Relaxed structures: Sc5InN6

One point defect at a time was put into Sc5InN6: N vacancy (site 1 of 4); Sc vacancy (site 1 of 3); H interstitial. The perfect cell has 24 atoms. Its lattice was held, and the atoms relaxed.

A neutral N vacancy (site 1 of 4) in Sc5InN6 (Cmmm), 24-atom cell, relaxed in PBEsol (VASP):
{"group": "C2/m", "cell": {"a": 9.009, "b": 9.007, "c": 7.131, "beta": 108.41}, "sites": [["In", "4i", 0.2307, 0, 0.9998], ["N", "2b", 0, 0.5, 0], ["N", "4e", 0.25, 0.25, 0], ["N", "4i", 0.1637, 0.5, 0.6546], ["N", "4i", 0.1637, 0, 0.6543], ["N", "8j", 0.082, 0.2487, 0.3281], ["Sc", "4g", 0, 0.266, 0], ["Sc", "4i", 0.0833, 0.5, 0.3358], ["Sc", "4i", 0.0872, 0, 0.3471], ["Sc", "8j", 0.1666, 0.2511, 0.6668]]}

A neutral Sc vacancy (site 1 of 3) in Sc5InN6 (Cmmm), 24-atom cell, relaxed in PBEsol (VASP):
23
Lattice="-1.4226 4.2737 4.5037 1.4226 -4.2737 4.5037 5.7085 4.2738 0" pbc="T T T"
Sc 2.147 0.715 2.247
N 4.194 1.394 2.249
Sc 3.533 3.543 2.215
In 0.77 -2.112 2.289
N 0.016 0.01 2.26
N 1.506 2.874 2.374
Sc 1.446 -4.19 4.504
N 5.159 -0.676 4.504
N 2.066 0.817 4.504
Sc 4.222 1.347 4.504
N 6.249 2.098 4.504
Sc 1.432 2.852 4.504
N 3.592 3.574 4.504
Sc 5.723 4.223 4.504
N 0.745 4.866 4.504
Sc 2.838 5.732 4.504
N 4.983 6.398 4.504
N 1.506 2.874 6.633
In 0.77 -2.112 6.718
N 0.016 0.01 6.747
Sc 2.147 0.715 6.76
N 4.194 1.394 6.758
Sc 3.533 3.543 6.792

A neutral H interstitial in Sc5InN6 (Cmmm), 24-atom cell, relaxed in PBEsol (VASP):
25
Lattice="-1.4226 4.2737 4.5037 1.4226 -4.2737 4.5037 5.7085 4.2738 0" pbc="T T T"
In 0.725 -2.105 2.279
N -0.004 0.02 2.254
Sc 2.149 0.737 2.278
N 4.224 1.436 2.282
In -0.698 2.155 2.267
N 1.501 2.898 2.276
Sc 3.542 3.556 2.371
N 0.718 -2.127 4.525
Sc 2.834 -1.393 4.532
N 4.988 -0.712 4.504
Sc 0.022 0.035 4.531
N 2.133 0.738 4.525
Sc 4.216 1.524 4.509
N -0.69 2.165 4.527
Sc 1.435 2.87 4.537
N 3.582 3.598 4.534
Sc -1.277 4.298 4.479
N 0.734 5.015 4.522
Sc 2.87 5.707 4.538
H 5.413 0.05 5.095
N 0.02 0.031 6.775
Sc 2.175 0.753 6.77
N 4.236 1.43 6.773
N 1.514 2.905 6.787
Sc 3.574 3.601 6.759
